NbMoGe2 (P3m1)

NbMoGe2 was built from NbMoAs2 (P3m1; itself made from MoN by substitution) by replacing As by Ge.

Method
Our DFT code relaxed the cell in PBEsol, with our DFT code's soft PAW datasets, plane waves to 420 eV, Gaussian smearing of 0.1 eV. A copy was also relaxed with the hybrid HSE06 (our DFT code) and the machine-learned potential PET-OMat-S.

Computing times, on virtual CPUs of a shared AMD EPYC server
Method | k-points | One run
PBEsol (our DFT code) | 13×13×3 | 53 s on 1 CPU
r2SCAN (our DFT code) | 13×13×3 | 84 s on 1 CPU
mBEEF (VASP) | 13×13×3 | not given
HSE06 (our DFT code) | 11×11×3 | 56 s on 8 CPUs
HSE12s (our DFT code) | 11×11×3 | 58 s on 8 CPUs
PET-OMat-S | n/a | under 1 s on 1 CPU
One run is the wall time to compute the 8-atom cell from scratch, at fixed geometry with those k-points, plus any analysis of its bands, orbitals and charges, which differs between methods.

The cell's proportions changed by 23% as it relaxed. The resistivity is only the part that phonons cause in a perfect, ordered crystal, by the Boltzmann equation with harmonic phonons and no thermal expansion. In tests, half of 74 compounds measured 1.1 to 2 times r2SCAN's value, or 1.2 to 2.1 times PBEsol's, in part from their defects. A quarter measured more, carbides often several times as much, and a few about a third less than was computed. The mean over directions is the inverse of the mean conductivity, and is near a polycrystal's value. HSE06 tends to make a metal's bands too wide and its moments too large, so a GGA is often nearer to measurement.

Properties
Method | Formation energy (eV/atom) | Volume per atom (Å³) | Resistivity from phonons at 300 K (mean over directions), in μΩ cm | Bulk modulus (GPa)
PBEsol | −0.217 | 16.04 | 41.1 | 179
HSE06 | −0.179 | 16.26 | n/a | n/a
PET-OMat-S | −0.155 | 16.70 | n/a | 168

It has no band gap in PBEsol, and the states at the Fermi level are mainly Mo d and Nb d. It has none in HSE06 or HSE12s either.

Stability
At 0 K, PBEsol finds no imaginary vibration in a supercell of 400 atoms.

Structure
The crystal is trigonal (P3m1). Its primitive cell in extended XYZ format, in Å:
8
Lattice="3.0923 0 0 -1.5461 2.678 0 0 0 15.4986" pbc="T T T"
Ge 0 1.785 5.969
Ge 1.546 0.893 9.692
Ge 1.546 0.893 13.407
Ge 0 1.785 1.929
Nb 0 0 3.95
Nb 0 0 15.409
Mo 0 0 11.56
Mo 0 0 7.829